Monoclinic Ag2CdSnSe3S from first principles

This crystal was derived from Ag2CdSnS4 (Pm) by replacing 75% of the S by Se in an ordered pattern.

Method
The geometry is from r2SCAN (500 eV cutoff) under symmetry constraints. Values from the hybrid HSE06 and PBEsol follow a separate relaxation.

Computing times, on virtual CPUs of a shared AMD EPYC server
Method | k-points | One run
r2SCAN | 4×6×4 | 95 s on 1 CPU
PBEsol | 4×6×4 | 57 s on 1 CPU
HISS | 3×4×3 | 77 s on 2 CPUs
HSE06 | 3×4×3 | 68 s on 2 CPUs
One run is the wall time to compute the 8-atom cell from scratch, at fixed geometry with those k-points, plus any analysis of its bands, orbitals and charges, which differs between methods. Semilocal runs correct the energies, forces and stresses of HISS and HSE06 for a coarse k-mesh, and a single run's time leaves them out.

The formation energy's elemental references include the S8 molecule. The HSE06 k-mesh is coarse, which can put its gap about 0.1 eV off. A review of the runs doubts the volume per atom and band gap from HSE06 and HISS, as this method may have relaxed the cell to another structure than the given one.

Properties
Property | Method and value
Band gap (eV) | r2SCAN gives 0.00, HSE06 gives 0.17, PBEsol gives 0.00
Formation energy (eV/atom) | r2SCAN gives −0.356, HSE06 gives −0.373, PBEsol gives −0.242
Volume per atom (Å³) | r2SCAN gives 27.28, HSE06 gives 28.56, PBEsol gives 26.37
Bulk modulus (GPa) | PBEsol gives 51
Shear modulus (GPa) | PBEsol gives 10
Debye temperature from elasticity (K) | PBEsol gives 154

It has no band gap in r2SCAN. The hybrid HISS in a DFT program disagrees on the band gap, giving 0.42 eV.

Stability
At 0 K, r2SCAN finds no imaginary vibration at the zone centre. Its r2SCAN energy of mixing from Ag2CdSnS4 and Ag2CdSnSe4 in the Pm structure is +20 meV/atom.

Structure
Monoclinic, Pm (No. 6), with a = 7.027 Å, b = 4.142 Å, c = 7.498 Å, β = 90.6°
Se 1a (0.882, 0, 0.305), 1b (0.868, 1/2, 0.827), 1b (0.364, 1/2, 0.510)
S 1a (0.394, 0, 0.988)
Ag 1a (0.036, 0, 0.991), 1a (0.515, 0, 0.335)
Cd 1b (0.975, 1/2, 0.489)
Sn 1b (0.510, 1/2, 0.819)

Cd has 4 Se at 2.57 to 2.73 Å; Ag has 1 S at 2.52 to 2.73 and 3 Se at 2.59 to 2.68 Å; Sn has 2 S at 2.57 and 2 Se at 2.52 Å.